Computed properties of MgAg2SiS4 (P1)

MgAg2SiS4 was modelled from MgAg2SiS4 (I-4; itself made from AgInTe2 by substitution) by rearranging the Mg and Ag atoms into a pattern of space group P1.

How was it computed?
Structure relaxed by PBEsol in the program VASP. Also run on that structure: the hybrid HSE06 (VASP). Relaxed separately: the machine-learned potential MACE-MPA-0.

Computing times, on virtual CPUs of a shared server
Method | k-points | One run
PBEsol (VASP) | 4×4×4 | 5.4 min on 2 CPUs
r2SCAN+D4 (VASP) | 4×4×4 | 4.7 min on 6 CPUs
HSE06 (VASP) | 3×3×2 | 8.7 min on 12 CPUs
MACE-MPA-0 | n/a | 3.6 s on 1 CPU
One run is the wall time to compute the 16-atom cell from scratch, at fixed geometry with those k-points, plus any analysis of its bands, orbitals and charges, which differs between methods.

The formation energy's elemental references include the S8 molecule.

What does the calculation predict?
Property | PBEsol | HSE06 | MACE-MPA-0
Band gap (eV) | 1.26 | 2.46 | n/a
Formation energy (eV/atom) | −0.647 | n/a | −0.633
Volume per atom (Å³) | 21.09 | n/a | 22.26
Bulk modulus (GPa) | n/a | n/a | 55

In PBEsol the gap is direct in this ordered cell; the valence edge is mainly S p and Ag d; the conduction edge is mainly S s and Ag s.

What is known of its stability?
At 0 K, MACE-MPA-0 finds no imaginary vibration in a supercell of 64 atoms. In PBEsol another ordering, of space group I-4, lies 20 meV/atom lower.

Where are the atoms?
The crystal is triclinic (P1). Its primitive cell in extended XYZ format, in Å:
16
Lattice="2.7979 -2.7807 5.5167 2.7411 -2.7625 -5.478 5.5357 5.54 0.0199" pbc="T T T"
Mg 5.546 -2.711 -2.721
Mg 8.279 2.699 5.514
Ag 5.541 2.799 -2.713
Ag 5.546 0.007 0.04
Ag 8.316 0.056 -2.703
Ag 5.538 -2.784 2.774
Si 8.268 2.797 0.122
Si 5.593 -0.055 5.446
S 3.989 -1.517 1.323
S 6.708 1.21 -4.251
S 4.034 -3.941 -1.197
S 4.015 1.502 -1.259
S 1.538 -1.54 -1.198
S 7.075 -1.553 -1.226
S 7.09 1.518 1.298
S 4.261 -1.276 -4.261